Relaxed structures: CsHg2InTe4

In CsHg2InTe4, every In atom was replaced by Al, Ga or Tl. Each began in the structure of CsHg2InTe4, and the atoms and the lattice relaxed within its symmetry.

CsHg2InTe4 (I222), relaxed in PBEsol (GPAW):
{"group": "I222", "cell": {"a": 7.29, "b": 8.943, "c": 9.506}, "sites": [["Cs", "2a", 0, 0, 0], ["Hg", "4j", 0, 0.5, 0.1715], ["In", "2c", 0, 0, 0.5], ["Te", "8k", 0.2164, 0.1862, 0.331]]}

CsHg2InTe4 (I222), relaxed in TM (VASP):
{"group": "I222", "cell": {"a": 7.298, "b": 9.069, "c": 9.405}, "sites": [["Cs", "2a", 0, 0, 0], ["Hg", "4j", 0, 0.5, 0.1699], ["In", "2c", 0, 0, 0.5], ["Te", "8k", 0.218, 0.1864, 0.3321]]}

CsHg2InTe4 (I222), relaxed in HSE06 (VASP):
{"group": "I222", "cell": {"a": 7.353, "b": 9.313, "c": 10.042}, "sites": [["Cs", "2a", 0, 0, 0], ["Hg", "4j", 0, 0.5, 0.1688], ["In", "2c", 0, 0, 0.5], ["Te", "8k", 0.2165, 0.1762, 0.3368]]}

CsHg2InTe4 (I222), relaxed in PBEsol+D3(BJ) (SIESTA) (doubtful: it relaxed to a cell whose proportions differ from the given one's by over 8%):
{"group": "I222", "cell": {"a": 7.339, "b": 8.58, "c": 8.822}, "sites": [["Cs", "2a", 0, 0, 0], ["Hg", "4j", 0, 0.5, 0.176], ["In", "2c", 0, 0, 0.5], ["Te", "8k", 0.2171, 0.1996, 0.3261]]}

CsHg2AlTe4 (I222), relaxed in PBEsol (GPAW):
{"group": "I222", "cell": {"a": 7.138, "b": 8.877, "c": 9.432}, "sites": [["Al", "2c", 0, 0, 0.5], ["Cs", "2a", 0, 0, 0], ["Hg", "4j", 0, 0.5, 0.1698], ["Te", "8k", 0.2043, 0.1821, 0.3427]]}

CsHg2AlTe4 (I222), relaxed in TM (VASP):
{"group": "I222", "cell": {"a": 7.139, "b": 8.99, "c": 9.337}, "sites": [["Al", "2c", 0, 0, 0.5], ["Cs", "2a", 0, 0, 0], ["Hg", "4j", 0, 0.5, 0.1693], ["Te", "8k", 0.2046, 0.1815, 0.3448]]}

CsHg2AlTe4 (I222), relaxed in HSE06 (VASP):
{"group": "I222", "cell": {"a": 7.171, "b": 9.232, "c": 9.939}, "sites": [["Al", "2c", 0, 0, 0.5], ["Cs", "2a", 0, 0, 0], ["Hg", "4j", 0, 0.5, 0.1663], ["Te", "8k", 0.2037, 0.1725, 0.3483]]}

CsHg2AlTe4 (I222), relaxed in PBEsol+D3(BJ) (SIESTA) (doubtful: it relaxed to a cell whose proportions differ from the given one's by over 8%):
{"group": "I222", "cell": {"a": 7.202, "b": 8.456, "c": 8.764}, "sites": [["Al", "2c", 0, 0, 0.5], ["Cs", "2a", 0, 0, 0], ["Hg", "4j", 0, 0.5, 0.1763], ["Te", "8k", 0.2041, 0.1955, 0.3397]]}

CsHg2GaTe4 (I222), relaxed in r2SCAN (VASP):
{"group": "I222", "cell": {"a": 7.215, "b": 9.11, "c": 9.756}, "sites": [["Cs", "2a", 0, 0, 0], ["Ga", "2c", 0, 0, 0.5], ["Hg", "4j", 0, 0.5, 0.167], ["Te", "8k", 0.2042, 0.1754, 0.3459]]}

CsHg2GaTe4 (I222), relaxed in PBEsol (GPAW):
{"group": "I222", "cell": {"a": 7.155, "b": 8.835, "c": 9.426}, "sites": [["Cs", "2a", 0, 0, 0], ["Ga", "2c", 0, 0, 0.5], ["Hg", "4j", 0, 0.5, 0.1707], ["Te", "8k", 0.2043, 0.182, 0.3419]]}

CsHg2GaTe4 (I222), relaxed in TM (VASP):
{"group": "I222", "cell": {"a": 7.162, "b": 8.957, "c": 9.323}, "sites": [["Cs", "2a", 0, 0, 0], ["Ga", "2c", 0, 0, 0.5], ["Hg", "4j", 0, 0.5, 0.17], ["Te", "8k", 0.2049, 0.1814, 0.3438]]}

CsHg2GaTe4 (I222), relaxed in PBEsol+D3(BJ) (SIESTA) (doubtful: it relaxed to a cell whose proportions differ from the given one's by over 8%):
{"group": "I222", "cell": {"a": 7.247, "b": 8.416, "c": 8.73}, "sites": [["Cs", "2a", 0, 0, 0], ["Ga", "2c", 0, 0, 0.5], ["Hg", "4j", 0, 0.5, 0.1777], ["Te", "8k", 0.2047, 0.1953, 0.3389]]}

CsHg2TlTe4 (I222), relaxed in PBEsol (GPAW):
{"group": "I222", "cell": {"a": 7.328, "b": 8.966, "c": 9.515}, "sites": [["Cs", "2a", 0, 0, 0], ["Hg", "4j", 0, 0.5, 0.1735], ["Te", "8k", 0.2207, 0.1882, 0.3265], ["Tl", "2c", 0, 0, 0.5]]}

CsHg2TlTe4 (I222), relaxed in TM (VASP):
{"group": "I222", "cell": {"a": 7.341, "b": 9.096, "c": 9.402}, "sites": [["Cs", "2a", 0, 0, 0], ["Hg", "4j", 0, 0.5, 0.1713], ["Te", "8k", 0.223, 0.1887, 0.3271], ["Tl", "2c", 0, 0, 0.5]]}

CsHg2TlTe4 (I222), relaxed in HSE06 (VASP):
{"group": "I222", "cell": {"a": 7.4, "b": 9.327, "c": 10.064}, "sites": [["Cs", "2a", 0, 0, 0], ["Hg", "4j", 0, 0.5, 0.1711], ["Te", "8k", 0.2204, 0.1777, 0.3327], ["Tl", "2c", 0, 0, 0.5]]}

CsHg2TlTe4 (I222), relaxed in PBEsol+D3(BJ) (SIESTA) (doubtful: it relaxed to a cell whose proportions differ from the given one's by over 8%):
{"group": "I222", "cell": {"a": 7.379, "b": 8.629, "c": 8.774}, "sites": [["Cs", "2a", 0, 0, 0], ["Hg", "4j", 0, 0.5, 0.1775], ["Te", "8k", 0.2225, 0.2021, 0.3201], ["Tl", "2c", 0, 0, 0.5]]}

CsHg2GaTe4 (I222), held on the lattice of CsHg2InTe4, relaxed in r2SCAN (VASP):
{"group": "I222", "cell": {"a": 7.379, "b": 9.236, "c": 9.847}, "sites": [["Cs", "2a", 0, 0, 0], ["Ga", "2c", 0, 0, 0.5], ["Hg", "4j", 0, 0.5, 0.1635], ["Te", "8k", 0.206, 0.1701, 0.3469]]}

CsHg2GaTe4 (I222), held on the lattice of CsHg2InTe4, relaxed in PBEsol (GPAW):
{"group": "I222", "cell": {"a": 7.29, "b": 8.943, "c": 9.507}, "sites": [["Cs", "2a", 0, 0, 0], ["Ga", "2c", 0, 0, 0.5], ["Hg", "4j", 0, 0.5, 0.1679], ["Te", "8k", 0.2061, 0.1773, 0.343]]}

CsHg2GaTe4 (I222), held on the lattice of CsHg2InTe4, relaxed in TM (VASP):
{"group": "I222", "cell": {"a": 7.299, "b": 9.071, "c": 9.406}, "sites": [["Cs", "2a", 0, 0, 0], ["Ga", "2c", 0, 0, 0.5], ["Hg", "4j", 0, 0.5, 0.1677], ["Te", "8k", 0.2066, 0.1769, 0.3449]]}

CsHg2GaTe4 (I222), held on the lattice of CsHg2InTe4, relaxed in HSE06 (VASP):
{"group": "I222", "cell": {"a": 7.353, "b": 9.321, "c": 10.041}, "sites": [["Cs", "2a", 0, 0, 0], ["Ga", "2c", 0, 0, 0.5], ["Hg", "4j", 0, 0.5, 0.1634], ["Te", "8k", 0.2057, 0.167, 0.348]]}

CsHg2GaTe4 (I222), held on the lattice of CsHg2InTe4, relaxed in PBEsol+D3(BJ) (SIESTA) (doubtful: it relaxed to a cell whose proportions differ from the given one's by over 8%):
{"group": "I222", "cell": {"a": 7.339, "b": 8.581, "c": 8.822}, "sites": [["Cs", "2a", 0, 0, 0], ["Ga", "2c", 0, 0, 0.5], ["Hg", "4j", 0, 0.5, 0.1763], ["Te", "8k", 0.2066, 0.1908, 0.3398]]}
